Relaxed structures: YZrN2

In YZrN2, every Y atom was replaced by In, La or Lu. Each began in the structure of YZrN2, and the atoms and the lattice relaxed within its symmetry.

YZrN2 (P4/mmm), relaxed in PBEsol (VASP):
{"group": "P4/mmm", "cell": {"a": 3.316, "c": 4.685}, "sites": [["N", "1b", 0, 0, 0.5], ["N", "1c", 0.5, 0.5, 0], ["Y", "1a", 0, 0, 0], ["Zr", "1d", 0.5, 0.5, 0.5]]}

YZrN2 (P4/mmm), relaxed in LDA (GPAW):
{"group": "P4/mmm", "cell": {"a": 3.286, "c": 4.643}, "sites": [["N", "1b", 0, 0, 0.5], ["N", "1c", 0.5, 0.5, 0], ["Y", "1a", 0, 0, 0], ["Zr", "1d", 0.5, 0.5, 0.5]]}

YZrN2 (P4/mmm), relaxed in r2SCAN+rVV10 (VASP):
{"group": "P4/mmm", "cell": {"a": 3.337, "c": 4.714}, "sites": [["N", "1b", 0, 0, 0.5], ["N", "1c", 0.5, 0.5, 0], ["Y", "1a", 0, 0, 0], ["Zr", "1d", 0.5, 0.5, 0.5]]}

YZrN2 (P4/mmm), relaxed in rMS-RPBEl (VASP):
{"group": "P4/mmm", "cell": {"a": 3.35, "c": 4.733}, "sites": [["N", "1b", 0, 0, 0.5], ["N", "1c", 0.5, 0.5, 0], ["Y", "1a", 0, 0, 0], ["Zr", "1d", 0.5, 0.5, 0.5]]}

YZrN2 (P4/mmm), relaxed in HSE06 (VASP):
{"group": "P4/mmm", "cell": {"a": 3.329, "c": 4.694}, "sites": [["N", "1b", 0, 0, 0.5], ["N", "1c", 0.5, 0.5, 0], ["Y", "1a", 0, 0, 0], ["Zr", "1d", 0.5, 0.5, 0.5]]}

YZrN2 (P4/mmm), relaxed in AM05 (SIESTA):
{"group": "P4/mmm", "cell": {"a": 3.321, "c": 4.689}, "sites": [["N", "1b", 0, 0, 0.5], ["N", "1c", 0.5, 0.5, 0], ["Y", "1a", 0, 0, 0], ["Zr", "1d", 0.5, 0.5, 0.5]]}

InZrN2 (P4/mmm), relaxed in r2SCAN (VASP):
{"group": "P4/mmm", "cell": {"a": 3.276, "c": 4.722}, "sites": [["In", "1a", 0, 0, 0], ["N", "1b", 0, 0, 0.5], ["N", "1c", 0.5, 0.5, 0], ["Zr", "1d", 0.5, 0.5, 0.5]]}

InZrN2 (P4/mmm), relaxed in PBEsol (VASP):
{"group": "P4/mmm", "cell": {"a": 3.257, "c": 4.701}, "sites": [["In", "1a", 0, 0, 0], ["N", "1b", 0, 0, 0.5], ["N", "1c", 0.5, 0.5, 0], ["Zr", "1d", 0.5, 0.5, 0.5]]}

InZrN2 (P4/mmm), relaxed in r2SCAN+rVV10 (VASP):
{"group": "P4/mmm", "cell": {"a": 3.27, "c": 4.708}, "sites": [["In", "1a", 0, 0, 0], ["N", "1b", 0, 0, 0.5], ["N", "1c", 0.5, 0.5, 0], ["Zr", "1d", 0.5, 0.5, 0.5]]}

InZrN2 (P4/mmm), relaxed in rMS-RPBEl (VASP):
{"group": "P4/mmm", "cell": {"a": 3.286, "c": 4.743}, "sites": [["In", "1a", 0, 0, 0], ["N", "1b", 0, 0, 0.5], ["N", "1c", 0.5, 0.5, 0], ["Zr", "1d", 0.5, 0.5, 0.5]]}

LaZrN2 (P4/mmm), unstable to distortion according to a learned potential, relaxed in r2SCAN (VASP):
{"group": "P4/mmm", "cell": {"a": 3.507, "c": 4.944}, "sites": [["La", "1a", 0, 0, 0], ["N", "1b", 0, 0, 0.5], ["N", "1c", 0.5, 0.5, 0], ["Zr", "1d", 0.5, 0.5, 0.5]]}

LaZrN2 (P4/mmm), unstable to distortion according to a learned potential, relaxed in PBEsol (VASP):
{"group": "P4/mmm", "cell": {"a": 3.478, "c": 4.904}, "sites": [["La", "1a", 0, 0, 0], ["N", "1b", 0, 0, 0.5], ["N", "1c", 0.5, 0.5, 0], ["Zr", "1d", 0.5, 0.5, 0.5]]}

LaZrN2 (P4/mmm), unstable to distortion according to a learned potential, relaxed in r2SCAN+rVV10 (VASP):
{"group": "P4/mmm", "cell": {"a": 3.5, "c": 4.935}, "sites": [["La", "1a", 0, 0, 0], ["N", "1b", 0, 0, 0.5], ["N", "1c", 0.5, 0.5, 0], ["Zr", "1d", 0.5, 0.5, 0.5]]}

LaZrN2 (P4/mmm), unstable to distortion according to a learned potential, relaxed in rMS-RPBEl (VASP):
{"group": "P4/mmm", "cell": {"a": 3.51, "c": 4.947}, "sites": [["La", "1a", 0, 0, 0], ["N", "1b", 0, 0, 0.5], ["N", "1c", 0.5, 0.5, 0], ["Zr", "1d", 0.5, 0.5, 0.5]]}

LuZrN2 (P4/mmm), relaxed in PBEsol (VASP):
{"group": "P4/mmm", "cell": {"a": 3.265, "c": 4.615}, "sites": [["Lu", "1a", 0, 0, 0], ["N", "1b", 0, 0, 0.5], ["N", "1c", 0.5, 0.5, 0], ["Zr", "1d", 0.5, 0.5, 0.5]]}

LuZrN2 (P4/mmm), relaxed in LDA (GPAW):
{"group": "P4/mmm", "cell": {"a": 3.234, "c": 4.571}, "sites": [["Lu", "1a", 0, 0, 0], ["N", "1b", 0, 0, 0.5], ["N", "1c", 0.5, 0.5, 0], ["Zr", "1d", 0.5, 0.5, 0.5]]}

LuZrN2 (P4/mmm), relaxed in r2SCAN+rVV10 (VASP):
{"group": "P4/mmm", "cell": {"a": 3.284, "c": 4.642}, "sites": [["Lu", "1a", 0, 0, 0], ["N", "1b", 0, 0, 0.5], ["N", "1c", 0.5, 0.5, 0], ["Zr", "1d", 0.5, 0.5, 0.5]]}

LuZrN2 (P4/mmm), relaxed in rMS-RPBEl (VASP):
{"group": "P4/mmm", "cell": {"a": 3.303, "c": 4.664}, "sites": [["Lu", "1a", 0, 0, 0], ["N", "1b", 0, 0, 0.5], ["N", "1c", 0.5, 0.5, 0], ["Zr", "1d", 0.5, 0.5, 0.5]]}

LuZrN2 (P4/mmm), relaxed in HSE06 (VASP):
{"group": "P4/mmm", "cell": {"a": 3.29, "c": 4.641}, "sites": [["Lu", "1a", 0, 0, 0], ["N", "1b", 0, 0, 0.5], ["N", "1c", 0.5, 0.5, 0], ["Zr", "1d", 0.5, 0.5, 0.5]]}

LuZrN2 (P4/mmm), relaxed in AM05 (SIESTA):
{"group": "P4/mmm", "cell": {"a": 3.265, "c": 4.613}, "sites": [["Lu", "1a", 0, 0, 0], ["N", "1b", 0, 0, 0.5], ["N", "1c", 0.5, 0.5, 0], ["Zr", "1d", 0.5, 0.5, 0.5]]}

InZrN2 (P4/mmm), held on the lattice of YZrN2, relaxed in r2SCAN (VASP):
{"group": "P4/mmm", "cell": {"a": 3.343, "c": 4.722}, "sites": [["In", "1a", 0, 0, 0], ["N", "1b", 0, 0, 0.5], ["N", "1c", 0.5, 0.5, 0], ["Zr", "1d", 0.5, 0.5, 0.5]]}

InZrN2 (P4/mmm), held on the lattice of YZrN2, relaxed in PBEsol (VASP):
{"group": "P4/mmm", "cell": {"a": 3.316, "c": 4.685}, "sites": [["In", "1a", 0, 0, 0], ["N", "1b", 0, 0, 0.5], ["N", "1c", 0.5, 0.5, 0], ["Zr", "1d", 0.5, 0.5, 0.5]]}

InZrN2 (P4/mmm), held on the lattice of YZrN2, relaxed in r2SCAN+rVV10 (VASP):
{"group": "P4/mmm", "cell": {"a": 3.337, "c": 4.715}, "sites": [["In", "1a", 0, 0, 0], ["N", "1b", 0, 0, 0.5], ["N", "1c", 0.5, 0.5, 0], ["Zr", "1d", 0.5, 0.5, 0.5]]}

InZrN2 (P4/mmm), held on the lattice of YZrN2, relaxed in rMS-RPBEl (VASP):
{"group": "P4/mmm", "cell": {"a": 3.35, "c": 4.733}, "sites": [["In", "1a", 0, 0, 0], ["N", "1b", 0, 0, 0.5], ["N", "1c", 0.5, 0.5, 0], ["Zr", "1d", 0.5, 0.5, 0.5]]}
